Relaxed structures: Cs2TeCl3I3

In Cs2TeCl3I3, every Cs atom was replaced by K or Rb. Each began in the structure of Cs2TeCl3I3, and the atoms and the lattice relaxed within its symmetry.

Rb2TeCl3I3 (R3m), held on the lattice of Cs2TeCl3I3, relaxed in PBEsol (VASP):
{"group": "R3m", "cell": {"a": 8.021, "c": 18.927}, "sites": [["Cl", "9b", 0.1853, 0.3707, 0.5802], ["I", "9b", 0.1708, 0.3417, 0.0832], ["Rb", "3a", 0, 0, 0.2481], ["Rb", "3a", 0, 0, 0.7679], ["Te", "3a", 0, 0, 0.9938]]}
